Crystal record: Lu2B (Fm-3m)

This crystal was modelled from Y2C (R-3m) by replacing C by B, then replacing Y by Gd, then replacing Gd by Lu.

Method
We optimised the atoms and lattice with plane-wave PBEsol in our DFT code, keeping the symmetry. For comparison we relaxed it with the hybrid HSE06 (our DFT code), the machine-learned potential SevenNet-l3i5 and r2SCAN (VASP).

Computing times, on virtual CPUs of a shared AMD EPYC server
Method | k-points | One run
PBEsol (our DFT code) | 11×11×11 | 29 s on 1 CPU
r2SCAN (VASP) | 11×11×11 | not given
HSE03 (our DFT code) | 9×9×9 | 27 s on 4 CPUs
HSE06 (our DFT code) | 9×9×9 | 85 s on 6 CPUs
SevenNet-l3i5 | n/a | under 1 s on 1 CPU
One run is the wall time to compute the 3-atom cell from scratch, at fixed geometry with those k-points, plus any analysis of its bands, orbitals and charges, which differs between methods.

The cell's proportions changed by 91% as it relaxed. A machine-learned potential finds that this structure, once disturbed, distorts and gains at least 64 meV per atom. HSE06 tends to make a metal's bands too wide and its moments too large, so a GGA is often nearer to measurement. The density of states is a broadened average over interpolated bands, and can be 20% or more from the value at the Fermi level itself.

Structure
{"space_group": "Fm-3m (No. 225)", "abc_angstrom": [6.157, 6.157, 6.157], "angles": [90, 90, 90], "sites": [["B", "4a", 0, 0, 0], ["Lu", "8c", 0.25, 0.25, 0.25]]}

Stability
At 0 K, PBEsol finds no imaginary vibration at the zone centre, though SevenNet-l3i5 finds it unstable, with imaginary vibration in a supercell of 24 atoms (down to 51i cm⁻¹).

Properties
Property | PBEsol | HSE06 | SevenNet-l3i5 | r2SCAN
Formation energy (eV/atom) | −0.004 | −0.058 | −0.048 | −0.080
Volume per atom (Å³) | 19.45 | 20.48 | 20.53 | 20.12
Bulk modulus (GPa) | 82 | n/a | 86 | n/a
Density of states at E_F (states/eV per atom) | 0.77 | 0.27 | n/a | 0.43
Shear modulus (GPa) | 35 | n/a | 30 | n/a
Debye temperature from elasticity (K) | 228 | n/a | 214 | n/a

It has no band gap in PBEsol, and the states at the Fermi level are mainly Lu d. It has none in HSE03 or HSE06 either. OFR2 in the program VASP has no result, as it failed a test of convergence.